Relaxed structures: La2Ir

In La2Ir, every Ir atom was replaced by Cu, Rh or Au. Each began in the structure of La2Ir, and the atoms and the lattice relaxed within its symmetry.

La2Ir (P-3m1), relaxed in rev-vdW-DF2 (VASP):
{"group": "P-3m1", "cell": {"a": 4.236, "c": 6.527}, "sites": [["Ir", "1a", 0, 0, 0], ["La", "2d", "1/3", "2/3", 0.2288]]}

La2Ir (P-3m1), relaxed in SCAN (VASP):
{"group": "P-3m1", "cell": {"a": 4.228, "c": 6.803}, "sites": [["Ir", "1a", 0, 0, 0], ["La", "2d", "1/3", "2/3", 0.2159]]}

La2Ir (P-3m1), relaxed in HSE06 (our DFT code):
{"group": "P-3m1", "cell": {"a": 4.247, "c": 6.892}, "sites": [["Ir", "1a", 0, 0, 0], ["La", "2d", "1/3", "2/3", 0.2152]]}

La2Cu (P-3m1), unstable to distortion according to a learned potential, relaxed in PBEsol (our DFT code):
{"group": "P-3m1", "cell": {"a": 3.712, "c": 7.045}, "sites": [["Cu", "1a", 0, 0, 0], ["La", "2d", "1/3", "2/3", 0.2882]]}

La2Cu (P-3m1), unstable to distortion according to a learned potential, relaxed in SCAN (VASP):
{"group": "P-3m1", "cell": {"a": 3.828, "c": 7.13}, "sites": [["Cu", "1a", 0, 0, 0], ["La", "2d", "1/3", "2/3", 0.2791]]}

La2Cu (P-3m1), unstable to distortion according to a learned potential, relaxed in HSE06 (our DFT code):
{"group": "P-3m1", "cell": {"a": 3.804, "c": 7.375}, "sites": [["Cu", "1a", 0, 0, 0], ["La", "2d", "1/3", "2/3", 0.2879]]}

La2Rh (P-3m1), relaxed in PBEsol (our DFT code):
{"group": "P-3m1", "cell": {"a": 4.116, "c": 6.502}, "sites": [["La", "2d", "1/3", "2/3", 0.2351], ["Rh", "1a", 0, 0, 0]]}

La2Rh (P-3m1), relaxed in N12 (VASP):
{"group": "P-3m1", "cell": {"a": 4.114, "c": 6.624}, "sites": [["La", "2d", "1/3", "2/3", 0.2375], ["Rh", "1a", 0, 0, 0]]}

La2Rh (P-3m1), relaxed in rev-vdW-DF2 (VASP):
{"group": "P-3m1", "cell": {"a": 4.148, "c": 6.531}, "sites": [["La", "2d", "1/3", "2/3", 0.2378], ["Rh", "1a", 0, 0, 0]]}

La2Rh (P-3m1), relaxed in SCAN (VASP):
{"group": "P-3m1", "cell": {"a": 4.191, "c": 6.823}, "sites": [["La", "2d", "1/3", "2/3", 0.2201], ["Rh", "1a", 0, 0, 0]]}

La2Rh (P-3m1), relaxed in HSE06 (our DFT code):
{"group": "P-3m1", "cell": {"a": 4.19, "c": 6.881}, "sites": [["La", "2d", "1/3", "2/3", 0.2211], ["Rh", "1a", 0, 0, 0]]}

La2Rh (P-3m1), relaxed in vdW-DF (SIESTA):
{"group": "P-3m1", "cell": {"a": 4.267, "c": 6.681}, "sites": [["La", "2d", "1/3", "2/3", 0.2345], ["Rh", "1a", 0, 0, 0]]}

La2Au (P-3m1), unstable to distortion according to a learned potential, relaxed in PBEsol (our DFT code):
{"group": "P-3m1", "cell": {"a": 3.851, "c": 7.165}, "sites": [["Au", "1a", 0, 0, 0], ["La", "2d", "1/3", "2/3", 0.292]]}

La2Au (P-3m1), unstable to distortion according to a learned potential, relaxed in SCAN (VASP):
{"group": "P-3m1", "cell": {"a": 4.09, "c": 7.179}, "sites": [["Au", "1a", 0, 0, 0], ["La", "2d", "1/3", "2/3", 0.2636]]}

La2Au (P-3m1), unstable to distortion according to a learned potential, relaxed in HSE06 (our DFT code):
{"group": "P-3m1", "cell": {"a": 3.98, "c": 7.367}, "sites": [["Au", "1a", 0, 0, 0], ["La", "2d", "1/3", "2/3", 0.283]]}

La2Au (P-3m1), held on the lattice of La2Ir, relaxed in r2SCAN (our DFT code):
{"group": "P-3m1", "cell": {"a": 4.249, "c": 6.819}, "sites": [["Au", "1a", 0, 0, 0], ["La", "2d", "1/3", "2/3", 0.2709]]}

La2Au (P-3m1), held on the lattice of La2Ir, relaxed in PBEsol (our DFT code):
{"group": "P-3m1", "cell": {"a": 4.202, "c": 6.537}, "sites": [["Au", "1a", 0, 0, 0], ["La", "2d", "1/3", "2/3", 0.2742]]}

La2Au (P-3m1), held on the lattice of La2Ir, relaxed in SCAN (VASP):
{"group": "P-3m1", "cell": {"a": 4.228, "c": 6.802}, "sites": [["Au", "1a", 0, 0, 0], ["La", "2d", "1/3", "2/3", 0.2618]]}

La2Au (P-3m1), held on the lattice of La2Ir, relaxed in HSE06 (our DFT code):
{"group": "P-3m1", "cell": {"a": 4.247, "c": 6.892}, "sites": [["Au", "1a", 0, 0, 0], ["La", "2d", "1/3", "2/3", 0.2687]]}
